Relaxed structures: Ag2Nb3S6Te

Biaxial strain was applied to Ag2Nb3S6Te in the (001) plane. Positive strain is tensile. Indices refer to the conventional cell of the ordered crystal (Amm2). The atoms and the rest of the lattice relaxed, so that the only stress is the imposed one.

Ag2Nb3S6Te (Amm2), relaxed in r2SCAN (VASP):
{"group": "Amm2", "cell": {"a": 8.222, "b": 9.973, "c": 5.771}, "sites": [["Ag", "4d", 0, 0.1732, 0.4784], ["Nb", "2b", 0.5, 0, 0.3791], ["Nb", "4e", 0.5, 0.1694, 0.8695], ["S", "4c", 0.318, 0, 0.0413], ["S", "8f", 0.3078, 0.1669, 0.5384], ["Te", "2a", 0, 0, 0.0456]]}

Ag2Nb3S6Te (Amm2), -3% biaxial strain in the (001) plane, relaxed in r2SCAN (VASP):
{"group": "Amm2", "cell": {"a": 7.975, "b": 9.673, "c": 5.885}, "sites": [["Ag", "4d", 0, 0.1796, 0.4593], ["Nb", "2b", 0.5, 0, 0.3833], ["Nb", "4e", 0.5, 0.17, 0.8702], ["S", "4c", 0.3176, 0, 0.0477], ["S", "8f", 0.303, 0.1671, 0.5434], ["Te", "2a", 0, 0, 0.0457]]}

Ag2Nb3S6Te (Amm2), -3% biaxial strain in the (001) plane, relaxed in PBEsol (VASP):
{"group": "Amm2", "cell": {"a": 7.921, "b": 9.498, "c": 5.782}, "sites": [["Ag", "4d", 0, 0.1786, 0.4693], ["Nb", "2b", 0.5, 0, 0.3811], ["Nb", "4e", 0.5, 0.1706, 0.8674], ["S", "4c", 0.3163, 0, 0.0452], ["S", "8f", 0.3002, 0.167, 0.5415], ["Te", "2a", 0, 0, 0.0457]]}

Ag2Nb3S6Te (Amm2), -1.5% biaxial strain in the (001) plane, relaxed in r2SCAN (VASP):
{"group": "Amm2", "cell": {"a": 8.098, "b": 9.822, "c": 5.826}, "sites": [["Ag", "4d", 0, 0.1773, 0.472], ["Nb", "2b", 0.5, 0, 0.3804], ["Nb", "4e", 0.5, 0.1697, 0.8692], ["S", "4c", 0.3176, 0, 0.0437], ["S", "8f", 0.3054, 0.1671, 0.5402], ["Te", "2a", 0, 0, 0.046]]}

Ag2Nb3S6Te (Amm2), -1.5% biaxial strain in the (001) plane, relaxed in PBEsol (VASP):
{"group": "Amm2", "cell": {"a": 8.044, "b": 9.644, "c": 5.718}, "sites": [["Ag", "4d", 0, 0.1762, 0.4849], ["Nb", "2b", 0.5, 0, 0.3779], ["Nb", "4e", 0.5, 0.1703, 0.8663], ["S", "4c", 0.316, 0, 0.0404], ["S", "8f", 0.3024, 0.1669, 0.5378], ["Te", "2a", 0, 0, 0.0446]]}

Ag2Nb3S6Te (Amm2), +1.5% biaxial strain in the (001) plane, relaxed in r2SCAN (VASP):
{"group": "Amm2", "cell": {"a": 8.345, "b": 10.122, "c": 5.722}, "sites": [["Ag", "4d", 0, 0.1668, 0.5182], ["Nb", "2b", 0.5, 0, 0.6216], ["Nb", "4e", 0.5, 0.1692, 0.1296], ["S", "4c", 0.3188, 0, 0.9602], ["S", "8f", 0.3103, 0.1668, 0.4626], ["Te", "2a", 0, 0, 0.9551]]}

Ag2Nb3S6Te (Amm2), +1.5% biaxial strain in the (001) plane, relaxed in PBEsol (VASP):
{"group": "Amm2", "cell": {"a": 8.288, "b": 9.938, "c": 5.614}, "sites": [["Ag", "4d", 0, 0.1675, 0.5063], ["Nb", "2b", 0.5, 0, 0.6233], ["Nb", "4e", 0.5, 0.1696, 0.1321], ["S", "4c", 0.317, 0, 0.9631], ["S", "8f", 0.3071, 0.1667, 0.4648], ["Te", "2a", 0, 0, 0.9576]]}

Ag2Nb3S6Te (Amm2), +3% biaxial strain in the (001) plane, relaxed in r2SCAN (VASP):
{"group": "Amm2", "cell": {"a": 8.468, "b": 10.271, "c": 5.676}, "sites": [["Ag", "4d", 0, 0.1554, 0.511], ["Nb", "2b", 0.5, 0, 0.623], ["Nb", "4e", 0.5, 0.1691, 0.1293], ["S", "4c", 0.3199, 0, 0.9626], ["S", "8f", 0.313, 0.1664, 0.4641], ["Te", "2a", 0, 0, 0.9581]]}

Ag2Nb3S6Te (Amm2), +3% biaxial strain in the (001) plane, relaxed in PBEsol (VASP):
{"group": "Amm2", "cell": {"a": 8.411, "b": 10.085, "c": 5.565}, "sites": [["Ag", "4d", 0, 0.1539, 0.493], ["Nb", "2b", 0.5, 0, 0.6254], ["Nb", "4e", 0.5, 0.1693, 0.1327], ["S", "4c", 0.318, 0, 0.9666], ["S", "8f", 0.3098, 0.1663, 0.4673], ["Te", "2a", 0, 0, 0.9637]]}

Ag2Nb3S6Te (Amm2), +3% biaxial strain in the (001) plane, other dimensions held, relaxed in r2SCAN (VASP):
{"group": "Amm2", "cell": {"a": 8.468, "b": 10.271, "c": 5.771}, "sites": [["Ag", "4d", 0, 0.1702, 0.5322], ["Nb", "2b", 0.5, 0, 0.619], ["Nb", "4e", 0.5, 0.1687, 0.1273], ["S", "4c", 0.3212, 0, 0.9573], ["S", "8f", 0.3141, 0.1671, 0.4609], ["Te", "2a", 0, 0, 0.947]]}

Ag2Nb3S6Te (Amm2), +3% biaxial strain in the (001) plane, other dimensions held, relaxed in PBEsol (VASP):
{"group": "Amm2", "cell": {"a": 8.411, "b": 10.085, "c": 5.661}, "sites": [["Ag", "4d", 0, 0.173, 0.5219], ["Nb", "2b", 0.5, 0, 0.621], ["Nb", "4e", 0.5, 0.1692, 0.1293], ["S", "4c", 0.3193, 0, 0.9601], ["S", "8f", 0.3108, 0.167, 0.4631], ["Te", "2a", 0, 0, 0.9473]]}
